Tetragonal MnCoGa from first principles

The starting structure is a calculated one from the Alexandria database (agm001848523).

PBEsol: plane-wave DFT (VASP), gave the structure
HSE06: hybrid DFT (our DFT code), relaxed for itself

Computing times, on virtual CPUs of a shared AMD EPYC server
Method | k-points | One run
PBEsol (VASP) | 14×14×14 | not given
rMS-RPBEl (VASP) | 14×14×14 | not given
r2SCAN (our DFT code) | 14×14×14 | 52 s on 1 CPU
HSE06 (our DFT code) | 11×11×11 | 39 s on 8 CPUs
RPA@PBEsol (VASP) | n/a | not given
PBEsol+DMFT (w2dynamics) | 18×18×18 | not given
One run is the wall time to compute the 3-atom cell from scratch, at fixed geometry with those k-points, plus any analysis of its bands, orbitals and charges, which differs between methods. The RPA's time for a cell covers about twenty starts of its program, on the primitive cell and several k-meshes, which count as one run. DMFT's k-points and times are for primitive cells, which can have fewer atoms, and one run covers its bands and all the iterations of its loop.

The formation energy's elemental references include antiferromagnetic fcc Mn. The anisotropy is the energy with the spins across an axis, as a mean over such directions, less that with them along it. Here that axis is the crystal's main axis of symmetry. It is the spin-orbit part alone, with no dipolar or shape energy, for a perfectly ordered crystal at 0 K, from the magnetic force theorem on a finer k-mesh than the one listed (in the first method, 22×22×22). In tests on 17 metals, PBEsol gave the measured sign for 16, but came within a factor of two for only 10. HSE06 tends to make a metal's bands too wide and its moments too large, so a GGA is often nearer to measurement. Bulk MnCoGa was computed with parallel spins. At its relaxed geometry under PBEsol, one antiparallel start ends about 20 meV per magnetic atom higher, and no other order was tried.

The crystal is tetragonal (I4mm). Its primitive cell in extended XYZ format, in Å:
3
Lattice="0 -2.9593 0 -2.9593 0 0 1.4796 -1.4796 -4.1422" pbc="T T T"
Mn 0 -2.959 -0.006
Co -1.48 -1.48 -1.319
Ga 0 -2.959 -2.666

Formation energy (eV/atom): PBEsol gives −0.119
Spin moment per atom (μB): PBEsol gives 1.40, HSE06 gives 1.82
Volume per atom (Å³): PBEsol gives 12.09
Magnetocrystalline anisotropy (positive for an easy axis), in meV/atom: PBEsol gives 0.048

It has no band gap in PBEsol, and the states at the Fermi level are mainly Mn d and Co d. It has none in HSE06 either. r2SCAN in our DFT code disagrees on the magnetocrystalline anisotropy (positive for an easy axis), giving −0.044 meV/atom. rMS-RPBEl in the program VASP disagrees on the formation energy, giving −0.268 eV/atom. LDA in the program GPAW has no result, as it relaxes the crystal to another structure. LDA in our DFT code has no result, as it relaxes the parent to another structure. Dynamical mean-field theory (PBEsol+DMFT in w2dynamics; U = 7.3 eV and J = 0.88 eV on Co d; U = 6 eV and J = 0.76 eV on Mn d) describes the paramagnet at 600 K. Such results depend on U and J. The paramagnet is a bad metal, in which d electrons of Mn scatter too strongly to form quasiparticles, so it has no mass enhancement. It has unscreened d moments of up to 3.0 μB.

At 0 K, PBEsol finds no imaginary vibration at the zone centre. The RPA's numerical error is about 5 meV per atom in a crystal with a clear gap and 15 in one without (40 in a magnetic metal), or at times three times that, so it doesn't resolve smaller differences. Its formation energies count from magnetic elements whose own energies can be 0.1 to 0.2 eV per atom off. In RPA@PBEsol (VASP), at the PBEsol geometry and so with some strain energy, this crystal's formation energy from the elements is −0.154 eV/atom.